Relaxed structures: Ta2CrC3

One point defect at a time was put into Ta2CrC3: Cr vacancy; Cr-on-Ta antisite (site 1 of 3). The perfect cell has 48 atoms. Its lattice was held, and the atoms relaxed.

A neutral Cr vacancy in Ta2CrC3 (P-3m1), 48-atom cell, spin-polarized, relaxed in r2SCAN:
{"group": "P3m1", "cell": {"a": 6.262, "c": 14.853}, "sites": [["C", "1a", 0, 0, 0.0881], ["C", "1a", 0, 0, 0.5819], ["C", "1b", "1/3", "2/3", 0.259], ["C", "1b", "1/3", "2/3", 0.7409], ["C", "1c", "2/3", "1/3", 0.412], ["C", "1c", "2/3", "1/3", 0.9125], ["C", "3d", 0.0015, 0.5008, 0.0869], ["C", "3d", 0.1668, 0.3336, 0.9124], ["C", "3d", 0.1718, 0.3437, 0.415], ["C", "3d", 0.3333, 0.1667, 0.7407], ["C", "3d", 0.3407, 0.1703, 0.2564], ["C", "3d", 0.5006, 0.0012, 0.5836], ["Cr", "1c", "2/3", "1/3", 0.6595], ["Cr", "3d", 0.0018, 0.5009, 0.3375], ["Cr", "3d", 0.1666, 0.3333, 0.6604], ["Ta", "1a", 0, 0, 0.8229], ["Ta", "1b", "1/3", "2/3", 0.001], ["Ta", "1b", "1/3", "2/3", 0.5014], ["Ta", "1c", "2/3", "1/3", 0.1751], ["Ta", "3d", 0.164, 0.328, 0.1812], ["Ta", "3d", 0.3287, 0.1643, 0.4935], ["Ta", "3d", 0.3331, 0.1666, 0.999], ["Ta", "3d", 0.5002, 0.0005, 0.8244]]}

A neutral Cr vacancy in Ta2CrC3 (P-3m1), 48-atom cell, spin-polarized, relaxed in PBEsol:
{"group": "P3m1", "cell": {"a": 6.199, "c": 14.64}, "sites": [["C", "1a", 0, 0, 0.0896], ["C", "1a", 0, 0, 0.5835], ["C", "1b", "1/3", "2/3", 0.2678], ["C", "1b", "1/3", "2/3", 0.7352], ["C", "1c", "2/3", "1/3", 0.4161], ["C", "1c", "2/3", "1/3", 0.9114], ["C", "3d", 0.0004, 0.5002, 0.5846], ["C", "3d", 0.0026, 0.5013, 0.0891], ["C", "3d", 0.167, 0.334, 0.9113], ["C", "3d", 0.1701, 0.3401, 0.4116], ["C", "3d", 0.3336, 0.1668, 0.7352], ["C", "3d", 0.3379, 0.169, 0.2627], ["Cr", "1c", "2/3", "1/3", 0.6611], ["Cr", "3d", 0.167, 0.3341, 0.6616], ["Cr", "3d", 0.5169, 0.0337, 0.335], ["Ta", "1a", 0, 0, 0.8204], ["Ta", "1b", "1/3", "2/3", 0.0032], ["Ta", "1b", "1/3", "2/3", 0.4967], ["Ta", "1c", "2/3", "1/3", 0.1715], ["Ta", "3d", 0.1643, 0.3287, 0.1827], ["Ta", "3d", 0.3278, 0.1639, 0.4953], ["Ta", "3d", 0.3332, 0.1666, 0.9987], ["Ta", "3d", 0.5005, 0.001, 0.8226]]}

A neutral Cr-on-Ta antisite (site 1 of 3) in Ta2CrC3 (P-3m1), 48-atom cell, spin-polarized, relaxed in r2SCAN:
{"group": "P3m1", "cell": {"a": 6.262, "c": 14.853}, "sites": [["C", "1a", 0, 0, 0.2594], ["C", "1a", 0, 0, 0.7418], ["C", "1b", "1/3", "2/3", 0.4147], ["C", "1b", "1/3", "2/3", 0.9132], ["C", "1c", "2/3", "1/3", 0.0882], ["C", "1c", "2/3", "1/3", 0.5852], ["C", "3d", 0.0065, 0.5032, 0.2566], ["C", "3d", 0.1667, 0.3334, 0.5847], ["C", "3d", 0.1671, 0.3343, 0.0876], ["C", "3d", 0.3328, 0.1664, 0.9135], ["C", "3d", 0.3348, 0.1674, 0.415], ["C", "3d", 0.5001, 0.0003, 0.7418], ["Cr", "1b", "1/3", "2/3", 0.168], ["Cr", "1b", "1/3", "2/3", 0.6618], ["Cr", "1c", "2/3", "1/3", 0.3406], ["Cr", "3d", 0.1668, 0.3336, 0.3363], ["Cr", "3d", 0.3335, 0.1667, 0.6624], ["Ta", "1a", 0, 0, 0.4997], ["Ta", "1a", 0, 0, 0.9996], ["Ta", "1c", "2/3", "1/3", 0.8257], ["Ta", "3d", 0.0004, 0.5002, 0.4996], ["Ta", "3d", 0.0013, 0.5007, 0.0009], ["Ta", "3d", 0.1667, 0.3333, 0.8245], ["Ta", "3d", 0.3363, 0.1682, 0.1778]]}

A neutral Cr-on-Ta antisite (site 1 of 3) in Ta2CrC3 (P-3m1), 48-atom cell, spin-polarized, relaxed in PBEsol (doubtful):
{"group": "P3m1", "cell": {"a": 6.199, "c": 14.64}, "sites": [["C", "1a", 0, 0, 0.4144], ["C", "1a", 0, 0, 0.9129], ["C", "1b", "1/3", "2/3", 0.0902], ["C", "1b", "1/3", "2/3", 0.5869], ["C", "1c", "2/3", "1/3", 0.2664], ["C", "1c", "2/3", "1/3", 0.737], ["C", "3d", 0.006, 0.503, 0.411], ["C", "3d", 0.1607, 0.3213, 0.2597], ["C", "3d", 0.1665, 0.3331, 0.7365], ["C", "3d", 0.3313, 0.1656, 0.0907], ["C", "3d", 0.3372, 0.1686, 0.5856], ["C", "3d", 0.5004, 0.0009, 0.9131], ["Cr", "1a", 0, 0, 0.1625], ["Cr", "1a", 0, 0, 0.6657], ["Cr", "1b", "1/3", "2/3", 0.3495], ["Cr", "3d", 0.3098, 0.1549, 0.3326], ["Cr", "3d", 0.5017, 0.0033, 0.663], ["Ta", "1b", "1/3", "2/3", 0.8219], ["Ta", "1c", "2/3", "1/3", 0.0035], ["Ta", "1c", "2/3", "1/3", 0.492], ["Ta", "3d", 0.0018, 0.5009, 0.1797], ["Ta", "3d", 0.1655, 0.3311, 0.0023], ["Ta", "3d", 0.1661, 0.3323, 0.5017], ["Ta", "3d", 0.3325, 0.1663, 0.8232]]}
